Relaxed structures: Cd2LiGe

Hydrostatic pressure was applied to Cd2LiGe. The atoms and the lattice relaxed at each pressure.

Cd2LiGe (F-43m), unstable to distortion according to a learned potential, relaxed in PBEsol (Quantum ESPRESSO):
{"group": "F-43m", "cell": {"a": 6.71}, "sites": [["Cd", "4a", 0, 0, 0], ["Cd", "4c", 0.25, 0.25, 0.25], ["Ge", "4b", 0, 0, 0.5], ["Li", "4d", 0.25, 0.25, 0.75]]}

Cd2LiGe (F-43m), unstable to distortion according to a learned potential, relaxed in r2SCAN+D3(BJ) (GPAW):
{"group": "F-43m", "cell": {"a": 6.711}, "sites": [["Cd", "4a", 0, 0, 0], ["Cd", "4c", 0.25, 0.25, 0.25], ["Ge", "4b", 0, 0, 0.5], ["Li", "4d", 0.25, 0.25, 0.75]]}

Cd2LiGe (F-43m), at 1.5 GPa, relaxed in r2SCAN (VASP):
{"group": "F-43m", "cell": {"a": 6.721}, "sites": [["Cd", "4a", 0, 0, 0], ["Cd", "4c", 0.25, 0.25, 0.25], ["Ge", "4b", 0, 0, 0.5], ["Li", "4d", 0.25, 0.25, 0.75]]}

Cd2LiGe (F-43m), at 1.5 GPa, relaxed in PBE (GPAW):
{"group": "F-43m", "cell": {"a": 6.775}, "sites": [["Cd", "4a", 0, 0, 0], ["Cd", "4c", 0.25, 0.25, 0.25], ["Ge", "4b", 0, 0, 0.5], ["Li", "4d", 0.25, 0.25, 0.75]]}

Cd2LiGe (F-43m), at 1.5 GPa, relaxed in PBEsol (Quantum ESPRESSO):
{"group": "F-43m", "cell": {"a": 6.654}, "sites": [["Cd", "4a", 0, 0, 0], ["Cd", "4c", 0.25, 0.25, 0.25], ["Ge", "4b", 0, 0, 0.5], ["Li", "4d", 0.25, 0.25, 0.75]]}

Cd2LiGe (F-43m), at 1.5 GPa, relaxed in r2SCAN+D3(BJ) (GPAW):
{"group": "F-43m", "cell": {"a": 6.657}, "sites": [["Cd", "4a", 0, 0, 0], ["Cd", "4c", 0.25, 0.25, 0.25], ["Ge", "4b", 0, 0, 0.5], ["Li", "4d", 0.25, 0.25, 0.75]]}

Cd2LiGe (F-43m), at 3 GPa, relaxed in r2SCAN (VASP):
{"group": "F-43m", "cell": {"a": 6.669}, "sites": [["Cd", "4a", 0, 0, 0], ["Cd", "4c", 0.25, 0.25, 0.25], ["Ge", "4b", 0, 0, 0.5], ["Li", "4d", 0.25, 0.25, 0.75]]}

Cd2LiGe (F-43m), at 3 GPa, relaxed in PBE (GPAW):
{"group": "F-43m", "cell": {"a": 6.717}, "sites": [["Cd", "4a", 0, 0, 0], ["Cd", "4c", 0.25, 0.25, 0.25], ["Ge", "4b", 0, 0, 0.5], ["Li", "4d", 0.25, 0.25, 0.75]]}

Cd2LiGe (F-43m), at 3 GPa, relaxed in PBEsol (Quantum ESPRESSO):
{"group": "F-43m", "cell": {"a": 6.604}, "sites": [["Cd", "4a", 0, 0, 0], ["Cd", "4c", 0.25, 0.25, 0.25], ["Ge", "4b", 0, 0, 0.5], ["Li", "4d", 0.25, 0.25, 0.75]]}

Cd2LiGe (F-43m), at 3 GPa, relaxed in r2SCAN+D3(BJ) (GPAW):
{"group": "F-43m", "cell": {"a": 6.609}, "sites": [["Cd", "4a", 0, 0, 0], ["Cd", "4c", 0.25, 0.25, 0.25], ["Ge", "4b", 0, 0, 0.5], ["Li", "4d", 0.25, 0.25, 0.75]]}

Cd2LiGe (F-43m), at 4.5 GPa, relaxed in r2SCAN (VASP):
{"group": "F-43m", "cell": {"a": 6.624}, "sites": [["Cd", "4a", 0, 0, 0], ["Cd", "4c", 0.25, 0.25, 0.25], ["Ge", "4b", 0, 0, 0.5], ["Li", "4d", 0.25, 0.25, 0.75]]}

Cd2LiGe (F-43m), at 4.5 GPa, relaxed in PBE (GPAW):
{"group": "F-43m", "cell": {"a": 6.666}, "sites": [["Cd", "4a", 0, 0, 0], ["Cd", "4c", 0.25, 0.25, 0.25], ["Ge", "4b", 0, 0, 0.5], ["Li", "4d", 0.25, 0.25, 0.75]]}

Cd2LiGe (F-43m), at 4.5 GPa, relaxed in PBEsol (Quantum ESPRESSO):
{"group": "F-43m", "cell": {"a": 6.56}, "sites": [["Cd", "4a", 0, 0, 0], ["Cd", "4c", 0.25, 0.25, 0.25], ["Ge", "4b", 0, 0, 0.5], ["Li", "4d", 0.25, 0.25, 0.75]]}

Cd2LiGe (F-43m), at 4.5 GPa, relaxed in r2SCAN+D3(BJ) (GPAW):
{"group": "F-43m", "cell": {"a": 6.566}, "sites": [["Cd", "4a", 0, 0, 0], ["Cd", "4c", 0.25, 0.25, 0.25], ["Ge", "4b", 0, 0, 0.5], ["Li", "4d", 0.25, 0.25, 0.75]]}
